Relaxed structures: Mg2ZnO3

In Mg2ZnO3, one Zn atom in 8 was replaced by Al, Cd or Hg. All runs used one cell of 48 atoms, in which the atoms and the lattice relaxed.

Mg2ZnO3 (P42/mmc), relaxed in r2SCAN+SOC:
{"group": "P4_2/mmc", "cell": {"a": 5.57, "c": 5.589}, "sites": [["Mg", "4k", 0.2517, 0.5, 0.5], ["O", "2f", 0.5, 0.5, 0.25], ["O", "4j", 0, 0.2514, 0.5], ["Zn", "2e", 0, 0, 0.25]]}

Al substituting for Zn in Mg2ZnO3 (P42/mmc), 1 in 8, relaxed in r2SCAN:
{"group": "I-4m2", "cell": {"a": 11.138, "c": 11.139}, "sites": [["Al", "2a", 0, 0, 0], ["Mg", "16j", 0.1255, 0.25, 0.6259], ["Mg", "16j", 0.1267, 0.2512, 0.1228], ["O", "8g", 0.2487, 0.2487, 0.5], ["O", "8h", 0.2489, 0.2511, 0.25], ["O", "8i", 0, 0.1205, 0.1062], ["O", "8i", 0, 0.1244, 0.6291], ["O", "8i", 0, 0.3725, 0.126], ["O", "8i", 0, 0.3739, 0.6244], ["Zn", "2b", 0, 0, 0.5], ["Zn", "2c", 0, 0.5, 0.25], ["Zn", "2d", 0, 0.5, 0.75], ["Zn", "4e", 0, 0, 0.2475], ["Zn", "4f", 0, 0.5, 0.0004]]}

Al substituting for Zn in Mg2ZnO3 (P42/mmc), 1 in 8, relaxed in PBEsol:
{"group": "I-4m2", "cell": {"a": 11.164, "c": 11.144}, "sites": [["Al", "2a", 0, 0, 0], ["Mg", "16j", 0.1255, 0.25, 0.6259], ["Mg", "16j", 0.1266, 0.2514, 0.1229], ["O", "8g", 0.2487, 0.2487, 0.5], ["O", "8h", 0.2488, 0.2512, 0.25], ["O", "8i", 0, 0.1206, 0.1068], ["O", "8i", 0, 0.1241, 0.6291], ["O", "8i", 0, 0.373, 0.126], ["O", "8i", 0, 0.3742, 0.6245], ["Zn", "2b", 0, 0, 0.5], ["Zn", "2c", 0, 0.5, 0.25], ["Zn", "2d", 0, 0.5, 0.75], ["Zn", "4e", 0, 0, 0.2475], ["Zn", "4f", 0, 0.5, 0.0003]]}

Al substituting for Zn in Mg2ZnO3 (P42/mmc), 1 in 8, relaxed in r2SCAN+SOC:
{"group": "I-4m2", "cell": {"a": 11.137, "c": 11.138}, "sites": [["Al", "2a", 0, 0, 0], ["Mg", "16j", 0.1255, 0.25, 0.6259], ["Mg", "16j", 0.1267, 0.2512, 0.1229], ["O", "8g", 0.2487, 0.2487, 0.5], ["O", "8h", 0.2489, 0.2511, 0.25], ["O", "8i", 0, 0.1205, 0.1062], ["O", "8i", 0, 0.1244, 0.6291], ["O", "8i", 0, 0.3725, 0.126], ["O", "8i", 0, 0.3739, 0.6244], ["Zn", "2b", 0, 0, 0.5], ["Zn", "2c", 0, 0.5, 0.25], ["Zn", "2d", 0, 0.5, 0.75], ["Zn", "4e", 0, 0, 0.2475], ["Zn", "4f", 0, 0.5, 0.0004]]}

Cd substituting for Zn in Mg2ZnO3 (P42/mmc), 1 in 8, relaxed in r2SCAN:
{"group": "I-4m2", "cell": {"a": 11.173, "c": 11.268}, "sites": [["Cd", "2a", 0, 0, 0], ["Mg", "16j", 0.1262, 0.2518, 0.128], ["Mg", "16j", 0.1262, 0.2515, 0.6237], ["O", "8g", 0.2475, 0.2475, 0], ["O", "8h", 0.2487, 0.2513, 0.75], ["O", "8i", 0, 0.128, 0.6205], ["O", "8i", 0, 0.1308, 0.1421], ["O", "8i", 0, 0.3751, 0.6251], ["O", "8i", 0, 0.3757, 0.1245], ["Zn", "2b", 0, 0, 0.5], ["Zn", "2c", 0, 0.5, 0.25], ["Zn", "2d", 0, 0.5, 0.75], ["Zn", "4e", 0, 0, 0.2586], ["Zn", "4f", 0, 0.5, 0.5005]]}

Cd substituting for Zn in Mg2ZnO3 (P42/mmc), 1 in 8, relaxed in PBEsol:
{"group": "I-4m2", "cell": {"a": 11.194, "c": 11.271}, "sites": [["Cd", "2a", 0, 0, 0], ["Mg", "16j", 0.1262, 0.2518, 0.1279], ["Mg", "16j", 0.1262, 0.2514, 0.6238], ["O", "8g", 0.2477, 0.2477, 0], ["O", "8h", 0.2487, 0.2513, 0.75], ["O", "8i", 0, 0.1277, 0.6206], ["O", "8i", 0, 0.1304, 0.1417], ["O", "8i", 0, 0.3754, 0.6251], ["O", "8i", 0, 0.3759, 0.1246], ["Zn", "2b", 0, 0, 0.5], ["Zn", "2c", 0, 0.5, 0.25], ["Zn", "2d", 0, 0.5, 0.75], ["Zn", "4e", 0, 0, 0.2584], ["Zn", "4f", 0, 0.5, 0.5005]]}

Cd substituting for Zn in Mg2ZnO3 (P42/mmc), 1 in 8, relaxed in r2SCAN+SOC:
{"group": "I-4m2", "cell": {"a": 11.172, "c": 11.267}, "sites": [["Cd", "2a", 0, 0, 0], ["Mg", "16j", 0.1262, 0.2518, 0.128], ["Mg", "16j", 0.1262, 0.2515, 0.6237], ["O", "8g", 0.2476, 0.2476, 0], ["O", "8h", 0.2487, 0.2513, 0.75], ["O", "8i", 0, 0.128, 0.6205], ["O", "8i", 0, 0.1308, 0.142], ["O", "8i", 0, 0.3751, 0.6251], ["O", "8i", 0, 0.3757, 0.1245], ["Zn", "2b", 0, 0, 0.5], ["Zn", "2c", 0, 0.5, 0.25], ["Zn", "2d", 0, 0.5, 0.75], ["Zn", "4e", 0, 0, 0.2586], ["Zn", "4f", 0, 0.5, 0.5005]]}

Hg substituting for Zn in Mg2ZnO3 (P42/mmc), 1 in 8, relaxed in r2SCAN:
{"group": "I-4m2", "cell": {"a": 11.171, "c": 11.304}, "sites": [["Hg", "2a", 0, 0, 0], ["Mg", "16j", 0.1263, 0.2521, 0.6233], ["Mg", "16j", 0.1265, 0.2515, 0.1286], ["O", "8g", 0.2469, 0.2469, 0], ["O", "8h", 0.2483, 0.2517, 0.75], ["O", "8i", 0, 0.129, 0.6186], ["O", "8i", 0, 0.1314, 0.1485], ["O", "8i", 0, 0.3755, 0.1245], ["O", "8i", 0, 0.3756, 0.6249], ["Zn", "2b", 0, 0, 0.5], ["Zn", "2c", 0, 0.5, 0.25], ["Zn", "2d", 0, 0.5, 0.75], ["Zn", "4e", 0, 0, 0.2623], ["Zn", "4f", 0, 0.5, 0.5003]]}

Hg substituting for Zn in Mg2ZnO3 (P42/mmc), 1 in 8, relaxed in PBEsol:
{"group": "I-4m2", "cell": {"a": 11.192, "c": 11.307}, "sites": [["Hg", "2a", 0, 0, 0], ["Mg", "16j", 0.1263, 0.252, 0.6233], ["Mg", "16j", 0.1265, 0.2515, 0.1284], ["O", "8g", 0.2471, 0.2471, 0], ["O", "8h", 0.2483, 0.2517, 0.75], ["O", "8i", 0, 0.1287, 0.6187], ["O", "8i", 0, 0.131, 0.1481], ["O", "8i", 0, 0.3758, 0.1246], ["O", "8i", 0, 0.3759, 0.6249], ["Zn", "2b", 0, 0, 0.5], ["Zn", "2c", 0, 0.5, 0.25], ["Zn", "2d", 0, 0.5, 0.75], ["Zn", "4e", 0, 0, 0.2622], ["Zn", "4f", 0, 0.5, 0.5003]]}

Hg substituting for Zn in Mg2ZnO3 (P42/mmc), 1 in 8, relaxed in r2SCAN+SOC:
{"group": "I-4m2", "cell": {"a": 11.169, "c": 11.302}, "sites": [["Hg", "2a", 0, 0, 0], ["Mg", "16j", 0.1263, 0.252, 0.6233], ["Mg", "16j", 0.1265, 0.2515, 0.1285], ["O", "8g", 0.247, 0.247, 0], ["O", "8h", 0.2483, 0.2517, 0.75], ["O", "8i", 0, 0.129, 0.6187], ["O", "8i", 0, 0.1313, 0.1482], ["O", "8i", 0, 0.3755, 0.1246], ["O", "8i", 0, 0.3756, 0.6249], ["Zn", "2b", 0, 0, 0.5], ["Zn", "2c", 0, 0.5, 0.25], ["Zn", "2d", 0, 0.5, 0.75], ["Zn", "4e", 0, 0, 0.2622], ["Zn", "4f", 0, 0.5, 0.5003]]}
